Tetragonal Mg2Ag2In from first principles

The starting structure is a calculated one from the Alexandria database (agm002991960).

Method
The geometry is from r2SCAN (our DFT code, 500 eV cutoff) under symmetry constraints. Values from PBEsol (our DFT code) and the machine-learned potential PET-OMat-S follow a separate relaxation.

Computing times, on virtual CPUs of a shared AMD EPYC server
Method | k-points | One run
r2SCAN (our DFT code) | 4×4×9 | 46 s on 1 CPU
r2SCAN (VASP) | 4×4×9 | not given
PBEsol (our DFT code) | 4×4×9 | 42 s on 1 CPU
mBEEF (VASP) | 4×4×9 | not given
r2SCAN+SOC (our DFT code) | 4×4×9 | 44 s on 2 CPUs
HISS (our DFT code) | 4×4×9 | 63 s on 6 CPUs
HSE06 (our DFT code) | 4×4×9 | 39 s on 6 CPUs
PET-OMat-S | n/a | under 1 s on 1 CPU
One run is the wall time to compute the 10-atom cell from scratch, at fixed geometry with those k-points, plus any analysis of its bands, orbitals and charges, which differs between methods.

The density of states is a broadened average over interpolated bands, and can be 20% or more from the value at the Fermi level itself.

Properties
Formation energy (eV/atom): r2SCAN gives −0.151, PBEsol gives −0.181, PET-OMat-S gives −0.171
Volume per atom (Å³): r2SCAN gives 19.77, PBEsol gives 19.44, PET-OMat-S gives 20.42
Bulk modulus (GPa): PET-OMat-S gives 55
Density of states at E_F (states/eV per atom): r2SCAN gives 0.22, PBEsol gives 0.23
Highest phonon at Γ (cm⁻¹): PBEsol gives 253, PET-OMat-S gives 241

It has no band gap in r2SCAN. It has none in HISS or HSE06 either. With 6×6×12 k-points in place of 4×4×9, r2SCAN gives a density of states at E_F of 0.27 states/eV per atom.

Stability
At 0 K, PET-OMat-S finds it unstable, with imaginary vibration in a supercell of 40 atoms (down to 29i cm⁻¹).

Structure
data_Mg2Ag2In
_symmetry_space_group_name_H-M 'P4/mbm'
_symmetry_Int_Tables_number 127
_cell_length_a 7.562
_cell_length_b 7.562
_cell_length_c 3.457
_cell_angle_alpha 90
_cell_angle_beta 90
_cell_angle_gamma 90
loop_
_atom_site_label
_atom_site_fract_x
_atom_site_fract_y
_atom_site_fract_z
Mg1 0.3398 0.1602 0
Ag1 0.1353 0.3647 0.5
In1 0 0 0.5